MoNb2W5 (Cmcm)

This crystal was derived from TaNb2W5 (I4/mmm) by rearranging the Nb and Ta atoms into a pattern of space group Cmcm, then replacing Ta by Mo.

How was it computed?
Structure relaxed by r2SCAN in the program VASP. Relaxed separately: the machine-learned potential PET-OMat-S.

Computing times, on virtual CPUs of a shared AMD EPYC server
Method | k-points | One run
r2SCAN (VASP) | 5×5×5 | not given
r2SCAN (GPAW) | 5×5×5 | 26 min on 8 CPUs
PET-OMat-S | n/a | under 1 s on 1 CPU
One run is the wall time to compute the 16-atom cell from scratch, at fixed geometry with those k-points, plus any analysis of its bands, orbitals and charges, which differs between methods.

The density of states is a broadened average over interpolated bands, and can be 20% or more from the value at the Fermi level itself.

Where are the atoms?
The crystal is orthorhombic (Cmcm). Its primitive cell in extended XYZ format, in Å:
16
Lattice="4.5258 4.5258 0 4.5151 -4.5151 0 -2.2629 -2.2629 -6.3946" pbc="T T T"
Nb 2.258 -2.258 -3.2
Nb 0 0 -3.195
Nb 2.263 2.263 -6.389
Nb 4.52 0.005 -0.005
Mo 2.263 2.263 -3.202
Mo 4.52 0.005 -3.192
W 4.52 0.005 -6.389
W 2.263 2.263 -0.006
W 2.243 -4.53 -4.794
W 2.272 0.015 -4.794
W 4.53 -2.242 -1.6
W 4.511 2.253 -1.6
W 4.53 -2.243 -4.794
W -0.015 -2.272 -4.794
W 6.768 -0.004 -1.6
W 2.273 0.015 -1.6

What is known of its stability?
At 0 K, PET-OMat-S finds no imaginary vibration in a supercell of 64 atoms.

What does the calculation predict?
Formation energy (eV/atom): r2SCAN gives −0.057, PET-OMat-S gives −0.042
Volume per atom (Å³): r2SCAN gives 16.33, PET-OMat-S gives 16.57
Bulk modulus (GPa): PET-OMat-S gives 258
Density of states within 0.4 eV of E_F (states/eV per atom): r2SCAN gives 0.41

It has no band gap in r2SCAN.